Relaxed structures: BaSrZn2Sn2

Biaxial strain was applied to BaSrZn2Sn2 in the (0001) plane. Positive strain is tensile. The atoms and the rest of the lattice relaxed, so that the only stress is the imposed one.

BaSrZn2Sn2 (P-3m1), relaxed in r2SCAN (VASP):
{"group": "P-3m1", "cell": {"a": 4.654, "c": 9.565}, "sites": [["Ba", "1a", 0, 0, 0], ["Sn", "2d", "1/3", "2/3", 0.7401], ["Sr", "1b", 0, 0, 0.5], ["Zn", "2d", "1/3", "2/3", 0.2662]]}

BaSrZn2Sn2 (P-3m1), -0.8% biaxial strain in the (0001) plane, relaxed in r2SCAN (VASP):
{"group": "P-3m1", "cell": {"a": 4.618, "c": 9.626}, "sites": [["Ba", "1a", 0, 0, 0], ["Sn", "2d", "1/3", "2/3", 0.74], ["Sr", "1b", 0, 0, 0.5], ["Zn", "2d", "1/3", "2/3", 0.2662]]}

BaSrZn2Sn2 (P-3m1), -0.8% biaxial strain in the (0001) plane, relaxed in PBEsol (VASP):
{"group": "P-3m1", "cell": {"a": 4.586, "c": 9.413}, "sites": [["Ba", "1a", 0, 0, 0], ["Sn", "2d", "1/3", "2/3", 0.7402], ["Sr", "1b", 0, 0, 0.5], ["Zn", "2d", "1/3", "2/3", 0.2647]]}

BaSrZn2Sn2 (P-3m1), -1.6% biaxial strain in the (0001) plane, relaxed in r2SCAN (VASP):
{"group": "P-3m1", "cell": {"a": 4.581, "c": 9.696}, "sites": [["Ba", "1a", 0, 0, 0], ["Sn", "2d", "1/3", "2/3", 0.74], ["Sr", "1b", 0, 0, 0.5], ["Zn", "2d", "1/3", "2/3", 0.2659]]}

BaSrZn2Sn2 (P-3m1), -1.6% biaxial strain in the (0001) plane, relaxed in PBEsol (VASP):
{"group": "P-3m1", "cell": {"a": 4.549, "c": 9.503}, "sites": [["Ba", "1a", 0, 0, 0], ["Sn", "2d", "1/3", "2/3", 0.7402], ["Sr", "1b", 0, 0, 0.5], ["Zn", "2d", "1/3", "2/3", 0.2638]]}

BaSrZn2Sn2 (P-3m1), -2.4% biaxial strain in the (0001) plane, relaxed in r2SCAN (VASP):
{"group": "P-3m1", "cell": {"a": 4.543, "c": 9.773}, "sites": [["Ba", "1a", 0, 0, 0], ["Sn", "2d", "1/3", "2/3", 0.74], ["Sr", "1b", 0, 0, 0.5], ["Zn", "2d", "1/3", "2/3", 0.2638]]}

BaSrZn2Sn2 (P-3m1), -2.4% biaxial strain in the (0001) plane, relaxed in PBEsol (VASP):
{"group": "P-3m1", "cell": {"a": 4.512, "c": 9.582}, "sites": [["Ba", "1a", 0, 0, 0], ["Sn", "2d", "1/3", "2/3", 0.7402], ["Sr", "1b", 0, 0, 0.5], ["Zn", "2d", "1/3", "2/3", 0.2633]]}

BaSrZn2Sn2 (P-3m1), -2.4% biaxial strain in the (0001) plane, other dimensions held, relaxed in r2SCAN (VASP):
{"group": "P-3m1", "cell": {"a": 4.543, "c": 9.565}, "sites": [["Ba", "1a", 0, 0, 0], ["Sn", "2d", "1/3", "2/3", 0.7398], ["Sr", "1b", 0, 0, 0.5], ["Zn", "2d", "1/3", "2/3", 0.2655]]}

BaSrZn2Sn2 (P-3m1), -2.4% biaxial strain in the (0001) plane, other dimensions held, relaxed in PBEsol (VASP):
{"group": "P-3m1", "cell": {"a": 4.512, "c": 9.307}, "sites": [["Ba", "1a", 0, 0, 0], ["Sn", "2d", "1/3", "2/3", 0.7398], ["Sr", "1b", 0, 0, 0.5], ["Zn", "2d", "1/3", "2/3", 0.2651]]}
